Crystal record: CoAuFeGe2 (Pmma)

The starting structure is that of CuCo2Ge2 (Pmma), with the Co on one of its sites replaced by Fe, and Cu replaced by Au.

VASP relaxed the atoms and the lattice in PBE, with PBE PAW potentials (Fe_pv, Co, Ge_d, Au), a 520 eV cutoff, Gaussian smearing of 0.1 eV and 7×5×2 k-points along the computed cell's own vectors. The spins are collinear and spin–orbit coupling is left out, so no moment has an orbital part. An atom's moment is the part within a sphere round it, so the atoms' moments needn't add up to the cell's. In a test, such moments on V to Ni lay typically 0.2 to 0.4 μB from measured ordered moments. In a test, a search of spin orders like the one below ended with antiparallel spins for three in four known antiferromagnets, and with parallel ones for seven in eight ferromagnets.

Computing times, on virtual CPUs of a shared Intel Xeon server
Method | k-points | Work | Runs | Total CPU time
PBE (VASP) | 7×5×2 | 1 cell of 20 atoms, relaxed | 16 | 13 h
A total includes any relaxation, mostly from another method's geometry, and further runs for band edges, spin states, other properties or references, whose cells and meshes can differ.

A machine-learned potential finds that the relaxed structure, once disturbed, distorts and gains about 14 meV per atom or more. The PBE formation energy is against the pure elements, each relaxed by the same method, and has no fitted corrections. In a test on known compounds, such values lay typically 0.05 eV per atom from measured enthalpies, and over 0.18 in one case of ten. It doesn't show whether the crystal is stable against other compounds.

The crystal is orthorhombic (Pmma). Its 20-atom cell in extended XYZ format, in Å:
20
Lattice="0 -3.8954 0 -5.2094 0 0 0 0 -14.7037" pbc="T T T"
Fe -1.302 -1.948 -13.264
Fe -3.907 -1.948 -8.792
Fe -1.302 -1.948 -5.912
Fe -3.907 -1.948 -1.44
Co 0 -1.948 -11.028
Co -2.605 -1.948 -11.028
Co 0 -1.948 -3.676
Co -2.605 -1.948 -3.676
Ge -1.302 0 -11.727
Ge -3.907 0 -10.328
Ge -1.302 -1.948 -8.963
Ge -3.907 -1.948 -13.092
Ge -1.302 0 -4.375
Ge -3.907 0 -2.976
Ge -1.302 -1.948 -1.612
Ge -3.907 -1.948 -5.74
Au -2.605 0 0
Au 0 0 0
Au -2.605 0 -7.352
Au 0 0 -7.352

Spin moments in μB, in the same order of atoms:
PBE: 2.21 −2.21 −2.21 2.21 0.00 0.00 0.00 0.00 −0.04 0.04 0.05 −0.05 0.04 −0.04 −0.05 0.05 0.01 0.01 −0.01 −0.01

Net spin moment of the 20-atom cell: PBE gives 0.00 μB
Formation energy: PBE gives −0.030 eV/atom
Volume: PBE gives 14.92 Å³ per atom

In PBE the state given has antiparallel spins that cancel, and no gap or one of under 0.1 eV. Its spins started with sizes of 3 μB on Fe. The cell was doubled to hold this order. The crystal was first relaxed from a start with parallel spins, and two other patterns of signs were then tried at that geometry. The lower lay 49 meV per atom of Fe below the first state, so it was relaxed in its turn and is the one given. The first had parallel spins, with a net moment of 8.03 μB for this cell. An order that wasn't tried may lie lower. The relaxation kept the symmetry of the atoms and their starting spins. Any distortions of under 0.02 Å were then averaged out.